Relaxed structures: C10H6Cl2N2S2

Hydrostatic pressure was applied to C10H6Cl2N2S2. The atoms and the lattice relaxed at each pressure.

C10H6Cl2N2S2 (P-1), relaxed in PBEsol+D3(BJ) (SIESTA):
{"group": "P-1", "cell": {"a": 6.05, "b": 6.923, "c": 12.352, "alpha": 93.31, "beta": 100.93, "gamma": 98.06}, "sites": [["C", "2i", 0.0808, 0.9682, 0.1101], ["C", "2i", 0.1007, 0.5735, 0.915], ["C", "2i", 0.1193, 0.3909, 0.2693], ["C", "2i", 0.1432, 0.4889, 0.1029], ["C", "2i", 0.1603, 0.0748, 0.9378], ["C", "2i", 0.1702, 0.1602, 0.7671], ["C", "2i", 0.1951, 0.3592, 0.3884], ["C", "2i", 0.2437, 0.0433, 0.0496], ["C", "2i", 0.2461, 0.5666, 0.0176], ["C", "2i", 0.2704, 0.2268, 0.6713], ["Cl", "2i", 0.2489, 0.5924, 0.4711], ["Cl", "2i", 0.3135, 0.0185, 0.5856], ["H", "2i", 0.0629, 0.261, 0.4209], ["H", "2i", 0.1543, 0.3091, 0.6158], ["H", "2i", 0.3615, 0.3012, 0.4026], ["H", "2i", 0.4299, 0.0704, 0.0864], ["H", "2i", 0.4322, 0.6261, 0.0362], ["H", "2i", 0.4421, 0.3197, 0.7026], ["N", "2i", 0.2616, 0.4653, 0.208], ["N", "2i", 0.296, 0.1461, 0.8656], ["S", "2i", 0.1259, 0.9118, 0.2474], ["S", "2i", 0.1718, 0.6548, 0.7933]]}

C10H6Cl2N2S2 (P-1), at 1 GPa, relaxed in PBEsol+D3(BJ) (SIESTA):
{"group": "P-1", "cell": {"a": 5.881, "b": 6.791, "c": 12.309, "alpha": 93.28, "beta": 100.14, "gamma": 97.52}, "sites": [["C", "2i", 0.0856, 0.969, 0.11], ["C", "2i", 0.1045, 0.5758, 0.9147], ["C", "2i", 0.1178, 0.386, 0.269], ["C", "2i", 0.1447, 0.4884, 0.1027], ["C", "2i", 0.1609, 0.0786, 0.9361], ["C", "2i", 0.1663, 0.1646, 0.7643], ["C", "2i", 0.1943, 0.354, 0.3879], ["C", "2i", 0.2491, 0.0486, 0.0477], ["C", "2i", 0.2512, 0.5689, 0.0173], ["C", "2i", 0.2674, 0.2307, 0.6672], ["Cl", "2i", 0.2514, 0.5928, 0.4686], ["Cl", "2i", 0.3145, 0.017, 0.5832], ["H", "2i", 0.0577, 0.2569, 0.4217], ["H", "2i", 0.1468, 0.3124, 0.6113], ["H", "2i", 0.3637, 0.2918, 0.4015], ["H", "2i", 0.4394, 0.0809, 0.0834], ["H", "2i", 0.4407, 0.6305, 0.0367], ["H", "2i", 0.4421, 0.3255, 0.6972], ["N", "2i", 0.2646, 0.4627, 0.2075], ["N", "2i", 0.297, 0.1522, 0.862], ["S", "2i", 0.1354, 0.912, 0.2474], ["S", "2i", 0.1795, 0.6589, 0.7927]]}

C10H6Cl2N2S2 (P-1), at 2 GPa, relaxed in r2SCAN+D3(BJ) (our DFT code):
{"group": "P-1", "cell": {"a": 5.871, "b": 6.952, "c": 12.254, "alpha": 92.66, "beta": 98.69, "gamma": 99.15}, "sites": [["C", "2i", 0.0861, 0.9721, 0.1075], ["C", "2i", 0.1029, 0.5732, 0.9137], ["C", "2i", 0.1204, 0.3921, 0.2662], ["C", "2i", 0.1433, 0.4895, 0.0995], ["C", "2i", 0.1576, 0.0765, 0.9334], ["C", "2i", 0.1628, 0.1598, 0.7626], ["C", "2i", 0.1982, 0.3599, 0.383], ["C", "2i", 0.2456, 0.049, 0.0425], ["C", "2i", 0.2474, 0.5669, 0.0129], ["C", "2i", 0.2622, 0.226, 0.6647], ["Cl", "2i", 0.2557, 0.5925, 0.4645], ["Cl", "2i", 0.301, 0.0173, 0.5794], ["H", "2i", 0.0671, 0.2656, 0.4184], ["H", "2i", 0.1485, 0.3041, 0.612], ["H", "2i", 0.3626, 0.305, 0.3935], ["H", "2i", 0.4304, 0.084, 0.0739], ["H", "2i", 0.4322, 0.6226, 0.0269], ["H", "2i", 0.4345, 0.3133, 0.6905], ["N", "2i", 0.2625, 0.4651, 0.2019], ["N", "2i", 0.2912, 0.1488, 0.857], ["S", "2i", 0.1377, 0.9169, 0.244], ["S", "2i", 0.1763, 0.654, 0.7902]]}

C10H6Cl2N2S2 (P-1), at 2 GPa, relaxed in rVV10 (our DFT code):
{"group": "P-1", "cell": {"a": 5.863, "b": 6.965, "c": 12.332, "alpha": 92.49, "beta": 99.36, "gamma": 98.77}, "sites": [["C", "2i", 0.0872, 0.9718, 0.1081], ["C", "2i", 0.1053, 0.5736, 0.9146], ["C", "2i", 0.1186, 0.3899, 0.2671], ["C", "2i", 0.1427, 0.4885, 0.1005], ["C", "2i", 0.1582, 0.0769, 0.9342], ["C", "2i", 0.1642, 0.1608, 0.7631], ["C", "2i", 0.196, 0.3578, 0.3842], ["C", "2i", 0.2473, 0.0495, 0.0438], ["C", "2i", 0.249, 0.5663, 0.015], ["C", "2i", 0.2645, 0.2269, 0.666], ["Cl", "2i", 0.2546, 0.5941, 0.4647], ["Cl", "2i", 0.3034, 0.0154, 0.5806], ["H", "2i", 0.0638, 0.2647, 0.4195], ["H", "2i", 0.1503, 0.3056, 0.612], ["H", "2i", 0.3624, 0.3027, 0.3965], ["H", "2i", 0.4335, 0.085, 0.0763], ["H", "2i", 0.4352, 0.6225, 0.0311], ["H", "2i", 0.4384, 0.3136, 0.6926], ["N", "2i", 0.2625, 0.4634, 0.2037], ["N", "2i", 0.2934, 0.1493, 0.8586], ["S", "2i", 0.1401, 0.9168, 0.2454], ["S", "2i", 0.1817, 0.6549, 0.7915]]}

C10H6Cl2N2S2 (P-1), at 2 GPa, relaxed in PBEsol+D3(BJ) (SIESTA):
{"group": "P-1", "cell": {"a": 5.75, "b": 6.685, "c": 12.282, "alpha": 93.14, "beta": 99.43, "gamma": 97.45}, "sites": [["C", "2i", 0.0896, 0.9696, 0.1097], ["C", "2i", 0.1067, 0.5779, 0.9139], ["C", "2i", 0.1195, 0.3823, 0.2684], ["C", "2i", 0.1471, 0.4883, 0.102], ["C", "2i", 0.1617, 0.0807, 0.9343], ["C", "2i", 0.1633, 0.1671, 0.7619], ["C", "2i", 0.1978, 0.35, 0.387], ["C", "2i", 0.2539, 0.052, 0.0456], ["C", "2i", 0.2553, 0.5714, 0.0161], ["C", "2i", 0.2658, 0.2336, 0.6639], ["Cl", "2i", 0.2531, 0.593, 0.4666], ["Cl", "2i", 0.3112, 0.0155, 0.5802], ["H", "2i", 0.06, 0.2506, 0.422], ["H", "2i", 0.1441, 0.3176, 0.6084], ["H", "2i", 0.3719, 0.2885, 0.3996], ["H", "2i", 0.445, 0.3274, 0.6932], ["H", "2i", 0.4477, 0.088, 0.0798], ["H", "2i", 0.4478, 0.6346, 0.0351], ["N", "2i", 0.2694, 0.4613, 0.2062], ["N", "2i", 0.2985, 0.1553, 0.8585], ["S", "2i", 0.1435, 0.9117, 0.2469], ["S", "2i", 0.1834, 0.6627, 0.7914]]}

C10H6Cl2N2S2 (P-1), at 3 GPa, relaxed in r2SCAN+D3(BJ) (our DFT code):
{"group": "P-1", "cell": {"a": 5.76, "b": 6.85, "c": 12.22, "alpha": 92.68, "beta": 98.3, "gamma": 98.84}, "sites": [["C", "2i", 0.089, 0.9721, 0.1074], ["C", "2i", 0.1045, 0.5747, 0.9132], ["C", "2i", 0.1226, 0.3897, 0.2661], ["C", "2i", 0.1454, 0.4899, 0.0994], ["C", "2i", 0.1587, 0.0787, 0.9326], ["C", "2i", 0.1612, 0.1627, 0.7612], ["C", "2i", 0.2024, 0.3572, 0.3828], ["C", "2i", 0.2496, 0.0518, 0.0416], ["C", "2i", 0.2507, 0.5692, 0.0125], ["C", "2i", 0.2611, 0.2285, 0.6625], ["Cl", "2i", 0.2562, 0.5931, 0.4634], ["Cl", "2i", 0.2996, 0.0154, 0.5781], ["H", "2i", 0.0711, 0.2602, 0.4188], ["H", "2i", 0.1453, 0.3076, 0.6098], ["H", "2i", 0.3713, 0.3035, 0.3925], ["H", "2i", 0.436, 0.3164, 0.6877], ["H", "2i", 0.4372, 0.0894, 0.0724], ["H", "2i", 0.4379, 0.6267, 0.0264], ["N", "2i", 0.2669, 0.4647, 0.2014], ["N", "2i", 0.2932, 0.1523, 0.8553], ["S", "2i", 0.1435, 0.9167, 0.2439], ["S", "2i", 0.1787, 0.6569, 0.7893]]}

C10H6Cl2N2S2 (P-1), at 3 GPa, relaxed in rVV10 (our DFT code):
{"group": "P-1", "cell": {"a": 5.776, "b": 6.857, "c": 12.293, "alpha": 92.48, "beta": 98.87, "gamma": 98.82}, "sites": [["C", "2i", 0.0898, 0.9711, 0.1078], ["C", "2i", 0.1062, 0.5751, 0.9138], ["C", "2i", 0.1208, 0.3864, 0.2668], ["C", "2i", 0.1448, 0.4881, 0.1001], ["C", "2i", 0.159, 0.0786, 0.933], ["C", "2i", 0.1621, 0.1639, 0.7614], ["C", "2i", 0.2002, 0.354, 0.3838], ["C", "2i", 0.2507, 0.051, 0.0424], ["C", "2i", 0.2518, 0.5679, 0.0139], ["C", "2i", 0.2625, 0.2297, 0.6633], ["Cl", "2i", 0.2551, 0.5937, 0.464], ["Cl", "2i", 0.3044, 0.0137, 0.5797], ["H", "2i", 0.0677, 0.2578, 0.4197], ["H", "2i", 0.1454, 0.3072, 0.6089], ["H", "2i", 0.3702, 0.3004, 0.3953], ["H", "2i", 0.4381, 0.319, 0.6887], ["H", "2i", 0.4393, 0.0878, 0.0739], ["H", "2i", 0.4401, 0.6253, 0.0293], ["N", "2i", 0.2667, 0.4613, 0.2028], ["N", "2i", 0.2946, 0.1521, 0.8562], ["S", "2i", 0.1457, 0.9146, 0.2449], ["S", "2i", 0.1835, 0.6579, 0.7901]]}

C10H6Cl2N2S2 (P-1), at 3 GPa, relaxed in PBEsol+D3(BJ) (SIESTA):
{"group": "P-1", "cell": {"a": 5.664, "b": 6.597, "c": 12.256, "alpha": 92.99, "beta": 98.96, "gamma": 97.44}, "sites": [["C", "2i", 0.0921, 0.9686, 0.1093], ["C", "2i", 0.1083, 0.5792, 0.9133], ["C", "2i", 0.1202, 0.3786, 0.2681], ["C", "2i", 0.1486, 0.4876, 0.1017], ["C", "2i", 0.1616, 0.1709, 0.7606], ["C", "2i", 0.1625, 0.0824, 0.9332], ["C", "2i", 0.1993, 0.3467, 0.3867], ["C", "2i", 0.2573, 0.0531, 0.0442], ["C", "2i", 0.2581, 0.5725, 0.0153], ["C", "2i", 0.265, 0.2366, 0.6618], ["Cl", "2i", 0.2544, 0.5932, 0.4649], ["Cl", "2i", 0.3128, 0.014, 0.5802], ["H", "2i", 0.0594, 0.2465, 0.4225], ["H", "2i", 0.1409, 0.3196, 0.6057], ["H", "2i", 0.3757, 0.2842, 0.399], ["H", "2i", 0.4459, 0.3326, 0.6903], ["H", "2i", 0.4528, 0.6368, 0.0339], ["H", "2i", 0.4536, 0.0907, 0.0775], ["N", "2i", 0.2724, 0.4592, 0.2054], ["N", "2i", 0.3, 0.158, 0.8564], ["S", "2i", 0.149, 0.9091, 0.2463], ["S", "2i", 0.1868, 0.6651, 0.7903]]}

C10H6Cl2N2S2 (P-1), at 4 GPa, relaxed in r2SCAN+D3(BJ) (our DFT code):
{"group": "P-1", "cell": {"a": 5.69, "b": 6.756, "c": 12.188, "alpha": 92.55, "beta": 98.22, "gamma": 98.64}, "sites": [["C", "2i", 0.0905, 0.9718, 0.1075], ["C", "2i", 0.1055, 0.576, 0.9131], ["C", "2i", 0.1226, 0.3869, 0.2665], ["C", "2i", 0.1467, 0.4898, 0.0996], ["C", "2i", 0.1598, 0.0806, 0.9323], ["C", "2i", 0.1608, 0.1662, 0.7605], ["C", "2i", 0.2033, 0.354, 0.3833], ["C", "2i", 0.2522, 0.0534, 0.0415], ["C", "2i", 0.2532, 0.571, 0.0126], ["C", "2i", 0.2621, 0.2316, 0.6614], ["Cl", "2i", 0.2564, 0.5932, 0.463], ["Cl", "2i", 0.299, 0.0139, 0.5777], ["H", "2i", 0.0704, 0.2566, 0.4197], ["H", "2i", 0.1462, 0.3129, 0.6085], ["H", "2i", 0.3741, 0.2992, 0.3933], ["H", "2i", 0.4395, 0.3189, 0.6868], ["H", "2i", 0.4416, 0.0924, 0.0723], ["H", "2i", 0.4421, 0.6298, 0.027], ["N", "2i", 0.2689, 0.4633, 0.2019], ["N", "2i", 0.2951, 0.1552, 0.8545], ["S", "2i", 0.147, 0.9148, 0.2442], ["S", "2i", 0.1816, 0.6592, 0.789]]}

C10H6Cl2N2S2 (P-1), at 4 GPa, relaxed in rVV10 (our DFT code):
{"group": "P-1", "cell": {"a": 5.695, "b": 6.776, "c": 12.26, "alpha": 92.37, "beta": 98.72, "gamma": 98.08}, "sites": [["C", "2i", 0.0912, 0.9714, 0.1082], ["C", "2i", 0.1082, 0.5766, 0.9137], ["C", "2i", 0.121, 0.3844, 0.2674], ["C", "2i", 0.1451, 0.4883, 0.1004], ["C", "2i", 0.1596, 0.0801, 0.9328], ["C", "2i", 0.1619, 0.1659, 0.7608], ["C", "2i", 0.2012, 0.3516, 0.3845], ["C", "2i", 0.2526, 0.0535, 0.0426], ["C", "2i", 0.2537, 0.57, 0.0145], ["C", "2i", 0.2645, 0.2314, 0.6626], ["Cl", "2i", 0.2549, 0.5944, 0.4636], ["Cl", "2i", 0.3029, 0.0117, 0.5786], ["H", "2i", 0.0677, 0.2559, 0.4211], ["H", "2i", 0.1491, 0.3137, 0.6083], ["H", "2i", 0.3735, 0.296, 0.396], ["H", "2i", 0.4427, 0.0928, 0.0743], ["H", "2i", 0.443, 0.6289, 0.0306], ["H", "2i", 0.4432, 0.3171, 0.6885], ["N", "2i", 0.2682, 0.4611, 0.2034], ["N", "2i", 0.2961, 0.1543, 0.8557], ["S", "2i", 0.1487, 0.9143, 0.2456], ["S", "2i", 0.1864, 0.6602, 0.7897]]}

C10H6Cl2N2S2 (P-1), at 4 GPa, relaxed in PBEsol+D3(BJ) (SIESTA):
{"group": "P-1", "cell": {"a": 5.58, "b": 6.528, "c": 12.237, "alpha": 92.92, "beta": 98.5, "gamma": 97.28}, "sites": [["C", "2i", 0.0944, 0.9686, 0.1091], ["C", "2i", 0.1093, 0.5804, 0.9127], ["C", "2i", 0.1222, 0.3765, 0.2677], ["C", "2i", 0.1503, 0.4879, 0.1012], ["C", "2i", 0.1599, 0.1734, 0.7594], ["C", "2i", 0.163, 0.084, 0.9323], ["C", "2i", 0.2033, 0.3447, 0.3861], ["C", "2i", 0.2602, 0.0554, 0.0431], ["C", "2i", 0.2604, 0.5745, 0.0144], ["C", "2i", 0.2652, 0.239, 0.6603], ["Cl", "2i", 0.2547, 0.5938, 0.4636], ["Cl", "2i", 0.309, 0.0128, 0.5785], ["H", "2i", 0.0637, 0.2421, 0.4227], ["H", "2i", 0.1422, 0.3256, 0.6047], ["H", "2i", 0.3836, 0.2839, 0.3976], ["H", "2i", 0.4498, 0.3325, 0.6887], ["H", "2i", 0.4571, 0.6398, 0.0325], ["H", "2i", 0.4586, 0.0955, 0.0756], ["N", "2i", 0.2761, 0.4586, 0.2045], ["N", "2i", 0.3013, 0.1605, 0.8547], ["S", "2i", 0.154, 0.9084, 0.246], ["S", "2i", 0.1887, 0.6672, 0.7892]]}
